Hf2RuPdSi2 (Pmn21)

Hf2RuPdSi2 was modelled from Hf2PtPdSi2 (Pmn21; itself made from HfPtSi by substitution) by replacing Pt by Ru.

How was it computed?
The geometry is from PBE (VASP, 500 eV cutoff) under symmetry constraints. Values from the machine-learned potential MACE-MPA-0 follow a separate relaxation.

Computing times, on virtual CPUs of a shared server
Method | k-points | One run
PBE (VASP) | 9×5×5 | 3.5 min on 2 CPUs
r2SCAN (VASP) | 9×5×5 | 6.2 min on 6 CPUs
HSE06 (VASP) | 5×3×3 | 9.9 min on 16 CPUs
MACE-MPA-0 | n/a | under 1 s on 1 CPU
One run is the wall time to compute the 12-atom cell from scratch, at fixed geometry with those k-points, plus any analysis of its bands, orbitals and charges, which differs between methods.

The density of states is a broadened average over interpolated bands, and can be 20% or more from the value at the Fermi level itself. A review of the runs doubts the density of states, as the average over energy may be centred away from the program's own Fermi level.

Where are the atoms?
The crystal is orthorhombic (Pmn21). Its primitive cell in POSCAR format:
Hf2RuPdSi2
1.0
0 0 -3.9093
0 6.559 0
7.512 0 0
Si Pd Hf Ru
4 2 4 2
Direct
0.5 0.4799 0.8809
0.5 0.979 0.6181
0 0.021 0.1181
0 0.5201 0.3809
0.5 0.5982 0.5657
0 0.4018 0.0657
0 0.264 0.6852
0.5 0.736 0.1852
0 0.7796 0.8172
0.5 0.2204 0.3172
0.5 0.1034 0.933
0 0.8966 0.433

What does the calculation predict?
Method | Formation energy (eV/atom) | Volume per atom (Å³) | Bulk modulus (GPa) | Density of states within 0.4 eV of E_F (states/eV per atom)
PBE | −0.907 | 16.05 | n/a | 0.58
MACE-MPA-0 | −0.943 | 16.05 | 191 | n/a

It has no band gap in PBE, and the states at the Fermi level are mainly Hf d and Ru d.

What is known of its stability?
At 0 K, MACE-MPA-0 finds no imaginary vibration in a supercell of 48 atoms.